Crystal record: MgSc2Au (Fm-3m)

The starting structure is a calculated one from the Alexandria database (agm002161216).

We optimised the atoms and lattice with plane-wave r2SCAN in our DFT code, keeping the symmetry. For comparison we relaxed it with the hybrid HSE06 (our DFT code).

Computing times, on virtual CPUs of a shared AMD EPYC server
Method | k-points | One run
r2SCAN (our DFT code) | 9×9×9 | 14 s on 1 CPU
r2SCAN (VASP) | 9×9×9 | not given
r2SCAN+SOC (our DFT code) | 9×9×9 | 53 s on 2 CPUs
r2SCAN-L (VASP) | 9×9×9 | not given
HSE06 (our DFT code) | 7×7×7 | 31 s on 2 CPUs
One run is the wall time to compute the 4-atom cell from scratch, at fixed geometry with those k-points, plus any analysis of its bands, orbitals and charges, which differs between methods.

The plasma energy is the unscreened one, from the bands' slopes on the Fermi surface, which was sampled on a fine grid of its own, and not on the k-mesh. It is not the plasmon's energy, which is shifted by transitions between bands. Among metals that have been measured, Drude fits to optical data mostly come within 10% of such values for simple and noble metals. They are up to about 40% lower for transition metals and their compounds, and lower still for strongly correlated ones. Spin-orbit coupling can matter with Au: in tests on metals with 5d elements, it lowered the plasma energy by 5% typically and 17% at most. The product ρλ of resistivity and mean free path follows from the Fermi surface alone, which was sampled on a fine grid of its own, and not on the k-mesh. It assumes one mean free path λ for all electrons, and gives neither ρ nor λ by itself. The smaller it is, the less resistivity a thin film's or wire's surfaces add. As a guide to real films it is rough: among metals that have been measured, fits to resistivity against thickness match it for some, and are larger for most, at times tenfold. Spin-orbit coupling can matter with Au: in tests on W and Pt, it raised ρλ by 10 to 25%. HSE06 tends to make a metal's bands too wide and its moments too large, so a GGA is often nearer to measurement.

Cubic, Fm-3m (No. 225), with a = 6.895 Å
Mg 4a (0, 0, 0)
Sc 8c (1/4, 1/4, 1/4)
Au 4b (0, 0, 1/2)

Property | Method and value
Formation energy (eV/atom) | r2SCAN gives −0.453, HSE06 gives −0.455
Volume per atom (Å³) | r2SCAN gives 20.49, HSE06 gives 20.58
Drude plasma energy (mean over directions), in eV | r2SCAN gives 3.83
Resistivity times mean free path, ρλ (mean over directions), in 10⁻¹⁶ Ω m² | r2SCAN gives 12.9

It has no band gap in r2SCAN, and the states at the Fermi level are mainly Sc d. It has none in HSE06 either.

At 0 K, PBEsol in our DFT code finds an imaginary vibration in a supercell of 864 atoms, which may only come from too few k-points, though HSE06 finds no imaginary vibration at the zone centre.